Orthorhombic La4PtCu2Pd from first principles

La4PtCu2Pd was derived from La4PtPd3 (Pmm2) by replacing 66.7% of the Pd by Ni in an ordered pattern, then replacing Ni by Cu.

r2SCAN: meta-GGA DFT (our DFT code), gave the structure
HSE06: hybrid DFT (our DFT code), relaxed for itself
PBEsol: plane-wave DFT (our DFT code), relaxed for itself
PET-OMat-S: machine-learned potential, relaxed for itself

Computing times, on virtual CPUs of a shared AMD EPYC server
Method | k-points | One run
r2SCAN (our DFT code) | 9×8×3 | 1.8 min on 1 CPU
PBEsol (our DFT code) | 9×8×3 | 69 s on 1 CPU
r2SCAN+rVV10 (our DFT code) | 9×8×3 | 72 s on 1 CPU
OFR2 (VASP) | 9×8×3 | not given
HSE06 (our DFT code) | 7×7×3 | 67 s on 6 CPUs
HSE12s (our DFT code) | 7×7×3 | 69 s on 6 CPUs
PET-OMat-S | n/a | under 1 s on 1 CPU
One run is the wall time to compute the 8-atom cell from scratch, at fixed geometry with those k-points, plus any analysis of its bands, orbitals and charges, which differs between methods.

HSE06 tends to make a metal's bands too wide and its moments too large, so a GGA is often nearer to measurement. The density of states is a broadened average over interpolated bands, and can be 20% or more from the value at the Fermi level itself.

The crystal is orthorhombic (Pmm2). Its primitive cell in JSON:
{"lattice_angstrom": [[3.9996, 0.0, 0.0], [0.0, 4.6146, 0.0], [0.0, 0.0, 11.0119]], "species": ["Cu", "Cu", "Pd", "La", "La", "La", "La", "Pt"], "fractional": [[0.0, 0.0, 0.7104], [0.5, 0.0, 0.211], [0.0, 0.5, 0.5614], [0.0, 0.0, 0.9994], [0.0, 0.5, 0.2674], [0.5, 0.0, 0.5001], [0.5, 0.5, 0.7734], [0.5, 0.5, 0.0565]]}

At 0 K, PET-OMat-S finds no imaginary vibration in a supercell of 64 atoms.

Property | r2SCAN | HSE06 | PBEsol | PET-OMat-S
Formation energy (eV/atom) | −0.609 | −0.652 | −0.529 | −0.597
Volume per atom (Å³) | 25.41 | 25.80 | 24.29 | 25.58
Bulk modulus (GPa) | n/a | n/a | n/a | 59
Density of states at E_F (states/eV per atom) | 0.90 | 0.74 | 0.98 | n/a

It has no band gap in r2SCAN, and the states at the Fermi level are mainly La d. It has none in HSE06 or HSE12s either.